Relaxed structures: LaGa2Al4

Films of LaGa2Al4 with (100) faces were cut to different thicknesses. Each has the bulk's composition, and bare surfaces. Indices refer to the conventional cell of the ordered crystal (Cmmm). The in-plane lattice was held at the bulk's, and all atoms relaxed.

LaGa2Al4 (Cmmm), relaxed in PBEsol:
{"group": "Cmmm", "cell": {"a": 4.234, "b": 14.895, "c": 4.208}, "sites": [["Al", "4i", 0, 0.3106, 0], ["Al", "4j", 0, 0.1856, 0.5], ["Ga", "4j", 0, 0.4166, 0.5], ["La", "2a", 0, 0, 0]]}

LaGa2Al4 (Cmmm), relaxed in r2SCAN+SOC:
{"group": "Cmmm", "cell": {"a": 4.259, "b": 14.857, "c": 4.249}, "sites": [["Al", "4i", 0, 0.3093, 0], ["Al", "4j", 0, 0.1868, 0.5], ["Ga", "4j", 0, 0.4151, 0.5], ["La", "2a", 0, 0, 0]]}

The (100) surface of LaGa2Al4 (Cmmm), 4.2 Å film, relaxed in r2SCAN:
14
Lattice="14.8317 0 0 0 4.2523 0 0 0 15.1164" pbc="T T F"
Ga 1.461 2.126 6.326
Ga 13.371 2.126 6.326
Al 2.922 0 6.457
Al 11.909 0 6.457
Al 4.612 2.126 6.457
Al 10.22 2.126 6.457
La 7.416 0 6.987
La 0 0 8.13
Al 4.494 0 8.659
Al 10.338 0 8.659
Al 2.804 2.126 8.66
Al 12.027 2.126 8.66
Ga 5.955 2.126 8.791
Ga 8.877 2.126 8.791

The (100) surface of LaGa2Al4 (Cmmm), 4.2 Å film, relaxed in PBEsol:
14
Lattice="14.8959 0 0 0 4.2077 0 0 0 15.1164" pbc="T T F"
Ga 1.396 2.104 6.316
Ga 13.5 2.104 6.316
Al 2.921 0 6.458
Al 11.975 0 6.458
Al 4.685 2.104 6.466
Al 10.21 2.104 6.466
La 7.448 0 6.966
La 0 0 8.15
Al 4.527 0 8.658
Al 10.369 0 8.658
Al 2.762 2.104 8.65
Al 12.133 2.104 8.65
Ga 6.052 2.104 8.801
Ga 8.844 2.104 8.801

The (100) surface of LaGa2Al4 (Cmmm), 4.2 Å film, relaxed in r2SCAN+SOC:
14
Lattice="14.8455 0 0 0 4.2475 0 0 0 15.1164" pbc="T T F"
Ga 1.461 2.124 6.321
Ga 13.385 2.124 6.321
Al 2.925 0 6.458
Al 11.92 0 6.458
Al 4.619 2.124 6.459
Al 10.226 2.124 6.459
La 7.423 0 6.988
La 0 0 8.128
Al 4.498 0 8.659
Al 10.348 0 8.659
Al 2.803 2.124 8.658
Al 12.042 2.124 8.658
Ga 5.962 2.124 8.795
Ga 8.884 2.124 8.795

The (100) surface of LaGa2Al4 (Cmmm), 6.3 Å film, relaxed in r2SCAN:
21
Lattice="14.8317 0 0 0 4.2523 0 0 0 17.2329" pbc="T T F"
Ga 1.378 2.126 6.307
Ga 13.454 2.126 6.307
Al 4.645 2.126 6.422
Al 10.186 2.126 6.422
La 7.416 0 6.51
Al 2.878 0 6.579
Al 11.954 0 6.579
La 0 0 8.616
Al 4.689 0 8.616
Al 10.143 0 8.616
Al 2.728 2.126 8.616
Ga 6.184 2.126 8.616
Ga 8.648 2.126 8.616
Al 12.104 2.126 8.616
Al 2.878 0 10.653
La 7.416 0 10.723
Al 11.954 0 10.653
Al 4.645 2.126 10.81
Al 10.186 2.126 10.81
Ga 1.378 2.126 10.926
Ga 13.454 2.126 10.926

The (100) surface of LaGa2Al4 (Cmmm), 6.3 Å film, relaxed in PBEsol:
21
Lattice="14.8959 0 0 0 4.2077 0 0 0 17.2329" pbc="T T F"
Ga 1.351 2.104 6.329
Ga 13.545 2.104 6.329
Al 4.687 2.104 6.429
Al 10.209 2.104 6.429
Al 2.889 0 6.594
La 7.448 0 6.552
Al 12.007 0 6.594
La 0 0 8.616
Al 4.722 0 8.616
Al 10.174 0 8.616
Al 2.729 2.104 8.616
Ga 6.227 2.104 8.616
Ga 8.669 2.104 8.616
Al 12.167 2.104 8.616
Al 2.889 0 10.638
Al 12.007 0 10.638
La 7.448 0 10.68
Al 4.687 2.104 10.804
Al 10.209 2.104 10.804
Ga 1.351 2.104 10.904
Ga 13.545 2.104 10.904

The (100) surface of LaGa2Al4 (Cmmm), 6.3 Å film, relaxed in r2SCAN+SOC:
21
Lattice="14.8455 0 0 0 4.2475 0 0 0 17.2329" pbc="T T F"
Ga 1.381 2.124 6.308
Ga 13.465 2.124 6.308
Al 4.649 2.124 6.426
Al 10.197 2.124 6.426
La 7.423 0 6.512
Al 2.88 0 6.585
Al 11.965 0 6.585
La 0 0 8.616
Al 4.696 0 8.616
Al 10.149 0 8.616
Al 2.732 2.124 8.616
Ga 6.192 2.124 8.616
Ga 8.653 2.124 8.616
Al 12.113 2.124 8.616
Al 2.88 0 10.648
Al 11.965 0 10.648
La 7.423 0 10.721
Al 4.649 2.124 10.806
Al 10.197 2.124 10.806
Ga 1.381 2.124 10.925
Ga 13.465 2.124 10.925

The (100) surface of LaGa2Al4 (Cmmm), 8.5 Å film, relaxed in r2SCAN:
28
Lattice="14.8317 0 0 0 4.2523 0 0 0 19.3493" pbc="T T F"
Ga 1.531 2.126 6.207
Ga 13.301 2.126 6.207
Al 4.745 2.126 6.464
Al 10.086 2.126 6.464
Al 3.002 0 6.555
Al 11.83 0 6.555
La 7.416 0 6.659
La 0 0 8.311
Al 2.768 2.126 8.552
Al 12.064 2.126 8.552
Al 4.706 0 8.741
Al 10.126 0 8.741
Ga 6.2 2.126 8.749
Ga 8.632 2.126 8.749
Al 2.71 0 10.609
Al 12.122 0 10.609
Ga 1.216 2.126 10.6
Ga 13.615 2.126 10.6
Al 4.648 2.126 10.797
Al 10.184 2.126 10.797
La 7.416 0 11.038
La 0 0 12.69
Al 4.414 0 12.794
Al 10.418 0 12.794
Al 2.67 2.126 12.885
Al 12.161 2.126 12.885
Ga 5.885 2.126 13.143
Ga 8.947 2.126 13.143

The (100) surface of LaGa2Al4 (Cmmm), 8.5 Å film, relaxed in PBEsol:
28
Lattice="14.8959 0 0 0 4.2077 0 0 0 19.3493" pbc="T T F"
Ga 1.403 2.104 6.211
Ga 13.493 2.104 6.211
Al 2.944 0 6.54
Al 11.952 0 6.54
Al 4.772 2.104 6.481
Al 10.124 2.104 6.481
La 7.448 0 6.705
La 0 0 8.384
Al 2.746 2.104 8.52
Al 12.15 2.104 8.52
Al 4.703 0 8.717
Al 10.193 0 8.717
Ga 6.234 2.104 8.759
Ga 8.662 2.104 8.759
Al 2.745 0 10.632
Al 12.151 0 10.632
Ga 1.214 2.104 10.59
Ga 13.682 2.104 10.59
Al 4.702 2.104 10.829
Al 10.194 2.104 10.829
La 7.448 0 10.965
La 0 0 12.645
Al 4.504 0 12.809
Al 10.392 0 12.809
Al 2.676 2.104 12.868
Al 12.22 2.104 12.868
Ga 6.045 2.104 13.139
Ga 8.851 2.104 13.139

The (100) surface of LaGa2Al4 (Cmmm), 8.5 Å film, relaxed in r2SCAN+SOC:
28
Lattice="14.8455 0 0 0 4.2475 0 0 0 19.3493" pbc="T T F"
Ga 1.534 2.124 6.205
Ga 13.312 2.124 6.205
Al 4.751 2.124 6.466
Al 10.095 2.124 6.466
Al 3.005 0 6.555
Al 11.841 0 6.555
La 7.423 0 6.661
La 0 0 8.309
Al 2.771 2.124 8.551
Al 12.075 2.124 8.551
Al 4.709 0 8.741
Al 10.137 0 8.741
Ga 6.206 2.124 8.752
Ga 8.639 2.124 8.752
Al 2.714 0 10.608
Al 12.132 0 10.608
Ga 1.217 2.124 10.598
Ga 13.629 2.124 10.598
Al 4.652 2.124 10.798
Al 10.194 2.124 10.798
La 7.423 0 11.04
La 0 0 12.688
Al 4.418 0 12.794
Al 10.427 0 12.794
Al 2.672 2.124 12.883
Al 12.174 2.124 12.883
Ga 5.889 2.124 13.144
Ga 8.956 2.124 13.144

The (100) surface of LaGa2Al4 (Cmmm), 10.6 Å film, relaxed in r2SCAN:
35
Lattice="14.8317 0 0 0 4.2523 0 0 0 21.4657" pbc="T T F"
Ga 1.417 2.126 6.317
Ga 13.415 2.126 6.317
Al 4.657 2.126 6.424
Al 10.175 2.126 6.424
Al 2.877 0 6.623
La 7.416 0 6.555
Al 11.955 0 6.623
La 0 0 8.487
Al 2.756 2.126 8.62
Ga 6.183 2.126 8.606
Ga 8.649 2.126 8.606
Al 12.076 2.126 8.62
Al 4.676 0 8.679
Al 10.156 0 8.679
Al 2.817 0 10.733
La 7.416 0 10.733
Al 12.015 0 10.733
Ga 1.224 2.126 10.733
Al 4.69 2.126 10.733
Al 10.141 2.126 10.733
Ga 13.607 2.126 10.733
Al 4.676 0 12.787
Al 10.156 0 12.787
Al 2.756 2.126 12.846
Al 12.076 2.126 12.846
Ga 6.183 2.126 12.859
Ga 8.649 2.126 12.859
La 0 0 12.979
Al 2.877 0 14.843
Al 11.955 0 14.843
La 7.416 0 14.911
Al 4.657 2.126 15.042
Al 10.175 2.126 15.042
Ga 1.417 2.126 15.149
Ga 13.415 2.126 15.149

The (100) surface of LaGa2Al4 (Cmmm), 10.6 Å film, relaxed in PBEsol:
35
Lattice="14.8959 0 0 0 4.2077 0 0 0 21.4657" pbc="T T F"
Ga 1.373 2.104 6.329
Ga 13.523 2.104 6.329
Al 4.705 2.104 6.413
Al 10.191 2.104 6.413
Al 2.873 0 6.636
La 7.448 0 6.595
Al 12.023 0 6.636
La 0 0 8.523
Al 2.742 2.104 8.615
Ga 6.224 2.104 8.613
Ga 8.672 2.104 8.613
Al 12.154 2.104 8.615
Al 4.706 0 8.675
Al 10.19 0 8.675
Al 2.808 0 10.733
La 7.448 0 10.733
Al 12.088 0 10.733
Ga 1.211 2.104 10.733
Al 4.722 2.104 10.733
Al 10.174 2.104 10.733
Ga 13.684 2.104 10.733
Al 4.706 0 12.79
Al 10.19 0 12.79
La 0 0 12.942
Al 2.742 2.104 12.85
Ga 6.224 2.104 12.853
Ga 8.672 2.104 12.853
Al 12.154 2.104 12.85
Al 2.873 0 14.83
Al 12.023 0 14.83
La 7.448 0 14.871
Ga 1.373 2.104 15.137
Al 4.705 2.104 15.053
Al 10.191 2.104 15.053
Ga 13.523 2.104 15.137

The (100) surface of LaGa2Al4 (Cmmm), 10.6 Å film, relaxed in r2SCAN+SOC:
35
Lattice="14.8455 0 0 0 4.2475 0 0 0 21.4657" pbc="T T F"
Ga 1.418 2.124 6.315
Ga 13.427 2.124 6.315
Al 4.661 2.124 6.424
Al 10.184 2.124 6.424
Al 2.88 0 6.621
La 7.423 0 6.552
Al 11.966 0 6.621
La 0 0 8.484
Al 2.757 2.124 8.62
Ga 6.19 2.124 8.605
Ga 8.655 2.124 8.605
Al 12.089 2.124 8.62
Al 4.68 0 8.678
Al 10.165 0 8.678
Al 2.819 0 10.733
La 7.423 0 10.733
Al 12.027 0 10.733
Ga 1.223 2.124 10.733
Al 4.697 2.124 10.733
Al 10.149 2.124 10.733
Ga 13.622 2.124 10.733
Al 4.68 0 12.787
Al 10.165 0 12.787
Al 2.757 2.124 12.846
Al 12.089 2.124 12.846
Ga 6.19 2.124 12.861
Ga 8.655 2.124 12.861
La 0 0 12.981
Al 2.88 0 14.845
Al 11.966 0 14.845
La 7.423 0 14.913
Al 4.661 2.124 15.041
Al 10.184 2.124 15.041
Ga 1.418 2.124 15.15
Ga 13.427 2.124 15.15
